Crystal record: Cd4P2O7 (P2/c)

Cd4P2O7 was derived from Hg4P2O7 (P2/c) by replacing Hg by Cd.

Method
PBE+D3(BJ): plane-wave DFT (VASP), gave the structure
HSE06@PBE: hybrid DFT (GPAW), at the PBE+D3(BJ) geometry
MACE-MPA-0+D3(BJ): machine-learned potential, relaxed for itself

Computing times, on virtual CPUs of a shared server
Method | k-points | One run
PBE+D3(BJ) (VASP) | 3×4×2 | not given
LAK (VASP) | 3×4×2 | not given
HSE06@PBE (GPAW) | 2×3×1 | 4.2 min on 8 CPUs
MACE-MPA-0+D3(BJ) | n/a | under 1 s on 1 CPU
One run is the wall time to compute the 26-atom cell from scratch, at fixed geometry with those k-points, plus any analysis of its bands, orbitals and charges, which differs between methods.

The HSE06@PBE k-mesh misses a band edge, which was reached by a step of 0.08 eV along the PBE+D3(BJ) bands. The formation energy's elemental references include orthorhombic P.

Structure
Monoclinic, P2/c (No. 13), with a = 8.411 Å, b = 5.107 Å, c = 11.802 Å, β = 125.8°
O 4g (0.149, 0.323, 0.0671), 2f (1/2, 0.231, 1/4), 4g (0.316, 0.041, 0.5258), 4g (0.239, 0.098, 0.7059)
P 4g (0.291, 0.091, 0.1330)
Cd 4g (0.076, 0.407, 0.3863), 4g (0.598, 0.690, 0.0955)

Properties
Property | Method and value
Band gap (eV) | PBE+D3(BJ) gives 0.39, HSE06@PBE gives 0.86
Formation energy (eV/atom) | PBE+D3(BJ) gives −1.595, MACE-MPA-0+D3(BJ) gives −1.734
Volume per atom (Å³) | PBE+D3(BJ) gives 15.81, MACE-MPA-0+D3(BJ) gives 15.55
Bulk modulus (GPa) | MACE-MPA-0+D3(BJ) gives 56

In PBE+D3(BJ) the gap is indirect; the conduction edge is mainly Cd s and Cd p.

Stability
At 0 K, MACE-MPA-0+D3(BJ) finds no imaginary vibration in a supercell of 52 atoms.